Relaxed structures: TiTaVC2

In TiTaVC2, every Ta atom was replaced by Zr or Mo. Each began in the structure of TiTaVC2, and the atoms and the lattice relaxed within its symmetry.

TiTaVC2 (R3m), relaxed in PBEsol (our DFT code):
{"group": "R3m", "cell": {"a": 3.031, "c": 21.381}, "sites": [["C", "3a", 0, 0, 0.3894], ["C", "3a", 0, 0, 0.6123], ["Ta", "3a", 0, 0, 0.223], ["Ti", "3a", 0, 0, 0.775], ["V", "3a", 0, 0, 0.0003]]}

TiTaVC2 (R3m), relaxed in PBE (VASP):
{"group": "R3m", "cell": {"a": 3.064, "c": 21.592}, "sites": [["C", "3a", 0, 0, 0.3895], ["C", "3a", 0, 0, 0.612], ["Ta", "3a", 0, 0, 0.2232], ["Ti", "3a", 0, 0, 0.7749], ["V", "3a", 0, 0, 0.0003]]}

TiTaVC2 (R3m), relaxed in r2SCAN (our DFT code):
{"group": "R3m", "cell": {"a": 3.049, "c": 21.542}, "sites": [["C", "3a", 0, 0, 0.3879], ["C", "3a", 0, 0, 0.6105], ["Ta", "3a", 0, 0, 0.777], ["Ti", "3a", 0, 0, 0.2248], ["V", "3a", 0, 0, 0.9998]]}

TiMoVC2 (R3m), relaxed in PBEsol (our DFT code):
{"group": "R3m", "cell": {"a": 2.995, "c": 21.038}, "sites": [["C", "3a", 0, 0, 0.3902], ["C", "3a", 0, 0, 0.6104], ["Mo", "3a", 0, 0, 0.7766], ["Ti", "3a", 0, 0, 0.2225], ["V", "3a", 0, 0, 0.0004]]}

TiMoVC2 (R3m), relaxed in r2SCAN (our DFT code):
{"group": "R3m", "cell": {"a": 3.016, "c": 21.17}, "sites": [["C", "3a", 0, 0, 0.3897], ["C", "3a", 0, 0, 0.6096], ["Mo", "3a", 0, 0, 0.2235], ["Ti", "3a", 0, 0, 0.7776], ["V", "3a", 0, 0, 0.9995]]}

TiZrVC2 (R3m), held on the lattice of TiTaVC2, relaxed in PBEsol (our DFT code):
{"group": "R3m", "cell": {"a": 3.031, "c": 21.381}, "sites": [["C", "3a", 0, 0, 0.3839], ["C", "3a", 0, 0, 0.6111], ["Ti", "3a", 0, 0, 0.2285], ["V", "3a", 0, 0, 0.9988], ["Zr", "3a", 0, 0, 0.7777]]}
